Hexagonal Zr6FeAs2 from first principles

The starting structure is a calculated one from the Alexandria database (agm002150093).

Structure relaxed by r2SCAN in our DFT code. Relaxed separately: the hybrid HSE06 (our DFT code), PBEsol (our DFT code) and the machine-learned potential PET-OMat-S.

Computing times, on virtual CPUs of a shared AMD EPYC server
Method | k-points | One run
r2SCAN (our DFT code) | 5×5×9 | 61 s on 1 CPU
r2SCAN (GPAW) | 5×5×9 | not given
PBEsol (our DFT code) | 5×5×9 | 34 s on 1 CPU
mBEEF (VASP) | 5×5×9 | not given
r2SCAN+rVV10 (our DFT code) | 5×5×9 | 36 s on 1 CPU
HSE06 (our DFT code) | 5×5×9 | 1.8 min on 6 CPUs
PET-OMat-S | n/a | under 1 s on 1 CPU
PBEsol+DMFT (w2dynamics) | 10×6×6 | not given
One run is the wall time to compute the 9-atom cell from scratch, at fixed geometry with those k-points, plus any analysis of its bands, orbitals and charges, which differs between methods. DMFT's k-points and times are for primitive cells, which can have fewer atoms, and one run covers its bands and all the iterations of its loop.

The properties listed below are for a state with no moment on Fe. HSE06 tends to make a metal's bands too wide and its moments too large, so a GGA is often nearer to measurement. The density of states is a broadened average over interpolated bands, and can be 20% or more from the value at the Fermi level itself.

The crystal is hexagonal (P-62m). Its primitive cell in POSCAR format:
Zr6FeAs2
1.0
7.5141 0 0
-3.757 6.5074 0
0 0 3.5606
Fe As Zr
1 2 6
Direct
0 0 0
0.3333 0.6667 0.5
0.6667 0.3333 0.5
0.4136 0 0
0.5864 0.5864 0
0 0.4136 0
0.7539 0 0.5
0.2461 0.2461 0.5
0 0.7539 0.5

At 0 K, PBEsol finds no imaginary vibration at the zone centre.

Property | r2SCAN | HSE06 | PBEsol | PET-OMat-S
Formation energy (eV/atom) | −0.712 | −0.630 | −0.758 | −0.696
Volume per atom (Å³) | 19.35 | 19.18 | 18.72 | 19.44
Bulk modulus (GPa) | 130 | 133 | 135 | 117
Density of states within 0.4 eV of E_F (states/eV per atom) | 0.87 | 0.65 | 0.89 | n/a
Shear modulus (GPa) | 66 | 84 | 66 | 59
Debye temperature from elasticity (K) | 376 | 420 | 372 | 355

It has no band gap in r2SCAN, and the states at the Fermi level are mainly Zr d. It has none in HSE06 either. Dynamical mean-field theory (PBEsol+DMFT in w2dynamics; U = 6.6 eV and J = 0.82 eV on Fe d; a static U of 2 eV on As p) describes the paramagnet at 600 K. Such results depend on U and J, and some true Mott insulators stay metals. The paramagnet is a Fermi liquid. It has a mass enhancement of 1.1 and no large unscreened d moment.